Computed properties of Bi4O3Te3 (R3m)

This crystal was built from Bi4S3Te3 (R3m) by replacing S by O.

How was it computed?
r2SCAN+D3(BJ): meta-GGA DFT (VASP), gave the structure
HSE06: hybrid DFT (VASP), at the r2SCAN+D3(BJ) geometry
rev-vdW-DF2: plane-wave DFT (VASP), relaxed for itself

Computing times, on virtual CPUs of a shared Intel Xeon server
Method | k-points | One run
r2SCAN+D3(BJ) (VASP) | 7×7×7 | 4.3 min on 4 CPUs
rev-vdW-DF2 (VASP) | 7×7×7 | 2.6 min on 6 CPUs
r2SCAN+D4 (VASP) | 7×7×7 | 34 min on 2 CPUs
HSE06 (VASP) | 4×4×4 | 5.8 min on 16 CPUs
One run is the wall time to compute the 10-atom cell from scratch, at fixed geometry with those k-points, plus any analysis of its bands, orbitals and charges, which differs between methods.

A machine-learned potential finds that this structure, once disturbed, distorts and gains at least 47 meV per atom. Spin-orbit coupling is left out of the properties listed below, though the crystal holds Bi and Te.

What does the calculation predict?
Property | r2SCAN+D3(BJ) | HSE06 | rev-vdW-DF2
Band gap (eV) | 0.64 | 0.82 | 0.33
Formation energy (eV/atom) | −0.555 | n/a | −0.586
Volume per atom (Å³) | 24.19 | n/a | 24.31
Harmonic-mean electron mass (m_e) | 0.228 | n/a | 0.194

In r2SCAN+D3(BJ) the gap is indirect; the valence edge is mainly Te p and Bi p.

What is known of its stability?
At 0 K, the machine-learned potential MACE-MPA-0+D3(BJ) finds it unstable, with imaginary vibration at the zone centre (down to 118i cm⁻¹).

Where are the atoms?
{"space_group": "R3m (No. 160, hexagonal axes)", "abc_angstrom": [3.955, 3.955, 53.58], "angles": [90, 90, 120], "sites": [["O", "3a", 0, 0, 0.01], ["O", "3a", 0, 0, 0.4932], ["O", "3a", 0, 0, 0.3816], ["Te", "3a", 0, 0, 0.8883], ["Te", "3a", 0, 0, 0.0989], ["Te", "3a", 0, 0, 0.6166], ["Bi", "3a", 0, 0, 0.801], ["Bi", "3a", 0, 0, 0.319], ["Bi", "3a", 0, 0, 0.7049], ["Bi", "3a", 0, 0, 0.1864]]}